Crystal record: Ca2LuSbO6 (R-3)

The starting structure is a calculated one, made by putting other elements into a structure from the Materials Project or the Crystallography Open Database and relaxing it with the learned potential PET-OMat.

Method
Structure relaxed by HSE06 in a DFT program. Relaxed separately: r2SCAN and the machine-learned potential MACE-MPA-0.

Computing times, on virtual CPUs of a shared AMD EPYC server
Method | k-points | One run
HSE06 | 5×5×5 | 66 s on 2 CPUs
r2SCAN | 5×5×5 | 32 s on 1 CPU
r2SCAN+D4 | 5×5×5 | 56 s on 1 CPU
MACE-MPA-0 | n/a | under 1 s on 1 CPU
One run is the wall time to compute the 10-atom cell from scratch, at fixed geometry with those k-points, plus any analysis of its bands, orbitals and charges, which differs between methods.

Spin-orbit coupling is left out of the properties listed below, though the crystal holds Sb.

Structure
The crystal is trigonal (R-3). Its primitive cell in JSON:
{"lattice_angstrom": [[2.8554, 1.6486, 4.6277], [-2.8554, 1.6486, 4.6277], [0.0, -3.2971, 4.6277]], "species": ["O", "O", "O", "O", "O", "O", "Ca", "Ca", "Sb", "Lu"], "fractional": [[0.2794, 0.6395, 0.8325], [0.7206, 0.3605, 0.1675], [0.8325, 0.2794, 0.6395], [0.1675, 0.7206, 0.3605], [0.6395, 0.8325, 0.2794], [0.3605, 0.1675, 0.7206], [0.2683, 0.2683, 0.2683], [0.7317, 0.7317, 0.7317], [0.5, 0.5, 0.5], [0.0, 0.0, 0.0]]}

Stability
At 0 K, PBEsol in a DFT program finds no imaginary vibration at the zone centre.

Properties
Property | Method and value
Band gap (eV) | HSE06 gives 5.61, r2SCAN gives 4.42
Formation energy (eV/atom) | HSE06 gives −2.740, r2SCAN gives −2.928, MACE-MPA-0 gives −2.879
Volume per atom (Å³) | HSE06 gives 13.07, r2SCAN gives 13.04, MACE-MPA-0 gives 13.30
Bulk modulus (GPa) | MACE-MPA-0 gives 132

In HSE06 the gap is indirect.